CsRbOsO4 (C2)

This crystal was derived from CsRbOsO4 (I-4) by rearranging the Rb and Cs atoms into a pattern of space group C2.

How was it computed?
We optimised the atoms and lattice with plane-wave HSE06 in VASP, keeping the symmetry. For comparison we relaxed it with r2SCAN (VASP).

Computing times, on virtual CPUs of a shared Intel Xeon server
Method | k-points | One run
HSE06 (VASP) | 2×2×2 | 14 min on 16 CPUs
r2SCAN (VASP) | 3×3×3 | 4.9 min on 8 CPUs
TM (VASP) | 3×3×3 | 13 min on 16 CPUs
B1WC (VASP) | 2×2×2 | 9 min on 16 CPUs
One run is the wall time to compute the 21-atom cell from scratch, at fixed geometry with those k-points, plus any analysis of its bands, orbitals and charges, which differs between methods. Semilocal runs correct the energies, forces and stresses of HSE06 (VASP) for a coarse k-mesh, and a single run's time leaves them out.

A machine-learned potential finds that this structure, once disturbed, distorts and gains at least 5 meV per atom. Spin-orbit coupling is left out of the properties listed below, though the crystal holds Os. The HSE06 k-mesh is coarse, which can put its gap about 0.1 eV off.

Where are the atoms?
The crystal is monoclinic, C2 (No. 5), with a = 9.524 Å, b = 25.762 Å, c = 6.700 Å, β = 134.7°. Its sites are O 4c (0.309, 0.2376, 0.149), 4c (0.305, 0.5696, 0.150), 4c (0.349, 0.9130, 0.150), 4c (0.197, 0.4585, 0.545), 4c (0.341, 0.2831, 0.534), 4c (0.153, 0.1151, 0.456); Rb 2a (0, 0.1788, 0), 2a (0, 0.5022, 0), 2a (0, 0.0255, 0); Cs 2a (0, 0.8587, 0), 2a (0, 0.3369, 0), 2a (0, 0.6745, 0); Os 2b (0, 0.0923, 1/2), 2b (0, 0.4358, 1/2), 2b (0, 0.7602, 1/2).

What is known of its stability?
At 0 K, the machine-learned potential SevenNet-l3i5 finds it unstable, with imaginary vibration at the zone centre (down to 29i cm⁻¹).

What does the calculation predict?
Band gap (eV): HSE06 gives 2.47, r2SCAN gives 1.61
Formation energy (eV/atom): HSE06 gives −1.279, r2SCAN gives −1.464
Volume per atom (Å³): HSE06 gives 27.82, r2SCAN gives 26.80
Harmonic-mean electron mass (m_e): r2SCAN gives 3.328

In HSE06 the gap is indirect; the valence edge is mainly Os d and O p; the conduction edge is mainly Os d and O p. Local-orbital LDA in the program SIESTA disagrees on the band gap, giving 0.92 eV.